Computed properties of Y2OSeTe (R3m)

Y2OSeTe was built from Bi2OSeTe (R3m; itself made from Sb2SeTe2 by substitution) by replacing Bi by Y.

How was it computed?
VASP relaxed the cell in PBE+D3(BJ), with PBE PAW potentials (O, Se, Y_sv, Te), a 520 eV cutoff, Gaussian smearing of 0.1 eV. That geometry also served for r2SCAN+rVV10 (VASP).

Computing times, on virtual CPUs of a shared server
Method | k-points | One run
PBE+D3(BJ) (VASP) | 10×10×10 | 2.7 min on 1 CPU
r2SCAN+rVV10 (VASP) | 10×10×10 | 9.1 min on 2 CPUs
One run is the wall time to compute the 5-atom cell from scratch, at fixed geometry with those k-points, plus any analysis of its bands, orbitals and charges, which differs between methods.

Spin-orbit coupling is left out of the properties listed below, though the crystal holds Te.

Where are the atoms?
The crystal is trigonal (R3m). Its primitive cell in extended XYZ format, in Å:
5
Lattice="3.9169 0 0 -1.9585 -3.3922 0 0 2.2614 -8.4295" pbc="T T T"
O 1.958 -1.131 -1.758
Se 0 -2.261 -4.092
Te 0 0 -7.7
Y 1.958 -1.131 -5.741
Y 0 0 -1.782

What does the calculation predict?
Property | Method and value
Band gap (eV) | PBE+D3(BJ) gives 0.38, r2SCAN+rVV10 gives 0.70
Formation energy (eV/atom) | PBE+D3(BJ) gives −2.239
Volume per atom (Å³) | PBE+D3(BJ) gives 22.40
Harmonic-mean electron mass (m_e) | PBE+D3(BJ) gives 0.464
Harmonic-mean hole mass (m_e) | PBE+D3(BJ) gives 0.29

In PBE+D3(BJ) the gap is indirect; the valence edge is mainly Te p; the conduction edge is mainly Y d.